Relaxed structures: SrTiO3

In SrTiO3, one Sr atom in 8 was replaced by Ca, Ba or La. All runs used one cell of 40 atoms, in which the atoms and the lattice relaxed.

Ca substituting for Sr in SrTiO3 (Pm-3m), 1 in 8, relaxed in r2SCAN (VASP) (doubtful: the cell's symmetry or starting geometry may have kept it from a lower structure):
{"group": "Pm-3m", "cell": {"a": 7.813}, "sites": [["Ca", "1a", 0, 0, 0], ["O", "12i", 0, 0.2482, 0.2482], ["O", "12j", 0.2493, 0.2493, 0.5], ["Sr", "1b", 0.5, 0.5, 0.5], ["Sr", "3c", 0, 0.5, 0.5], ["Sr", "3d", 0, 0, 0.5], ["Ti", "8g", 0.2493, 0.2493, 0.2493]]}

Ca substituting for Sr in SrTiO3 (Pm-3m), 1 in 8, relaxed in PBEsol (GPAW) (doubtful: the cell's symmetry or starting geometry may have kept it from a lower structure):
{"group": "Pm-3m", "cell": {"a": 7.786}, "sites": [["Ca", "1a", 0, 0, 0], ["O", "12i", 0, 0.2483, 0.2483], ["O", "12j", 0.2493, 0.2493, 0.5], ["Sr", "1b", 0.5, 0.5, 0.5], ["Sr", "3c", 0, 0.5, 0.5], ["Sr", "3d", 0, 0, 0.5], ["Ti", "8g", 0.2493, 0.2493, 0.2493]]}
